Crystal record: Rb2SnH5F (I4mm)

Rb2SnH5F was built from Rb2SiH5F (I4mm) by replacing Si by Sn.

How was it computed?
The geometry is from HSE06 (VASP, 520 eV cutoff) under symmetry constraints. Single-point runs followed with SCAN (GPAW). Values from r2SCAN (VASP) and the machine-learned potential PET-MAD-S 1.6 follow a separate relaxation.

Computing times, on virtual CPUs of a shared Intel Xeon server
Method | k-points | One run
HSE06 (VASP) | 2×2×2 | not given
r2SCAN (VASP) | 6×6×6 | not given
SCAN (GPAW) | 6×6×6 | 5.7 min on 2 CPUs
DD-r2SCANH (VASP) | 3×3×3 | not given
PET-MAD-S 1.6 | n/a | under 1 s on 1 CPU
One run is the wall time to compute the 9-atom cell from scratch, at fixed geometry with those k-points, plus any analysis of its bands, orbitals and charges, which differs between methods. One run of DD-r2SCANH (VASP) leaves out the run for its permittivity. Semilocal runs correct the energies, forces and stresses of HSE06 (VASP) for a coarse k-mesh, and a single run's time leaves them out.

The HSE06 k-mesh is coarse, which can put its gap about 0.1 eV off.

What does the calculation predict?
Band gap (eV): HSE06 gives 2.96, r2SCAN gives 2.36, SCAN gives 2.27
Formation energy (eV/atom): HSE06 gives −0.514, r2SCAN gives −0.583, PET-MAD-S 1.6 gives −0.529
Volume per atom (Å³): HSE06 gives 18.00, r2SCAN gives 17.51, PET-MAD-S 1.6 gives 17.82
Bulk modulus (GPa): HSE06 gives 14, r2SCAN gives 16, PET-MAD-S 1.6 gives 14
Harmonic-mean electron mass (m_e): r2SCAN gives 0.515, SCAN gives 0.516
Harmonic-mean hole mass (m_e): r2SCAN gives 1.11, SCAN gives 1.15

In HSE06 the gap is indirect; the valence edge is mainly H s; the conduction edge is mainly Sn s. The hybrid DD-r2SCANH in the program VASP disagrees on the band gap, giving 4.46 eV. LDA in the program GPAW disagrees on the volume per atom, giving 15.50 Å³.

What is known of its stability?
At 0 K, PBEsol in the program VASP finds no imaginary vibration at the zone centre.

Where are the atoms?
The crystal is tetragonal, I4mm (No. 107), with a = 5.937 Å, c = 9.193 Å. Its sites are H 2a (0, 0, 0.034), 8c (0.218, 0.218, 0.247); F 2a (0, 0, 0.470); Sn 2a (0, 0, 0.233); Rb 4b (0, 1/2, 0.493). Sn has 1 F at 2.18 and 5 H at 1.83 Å.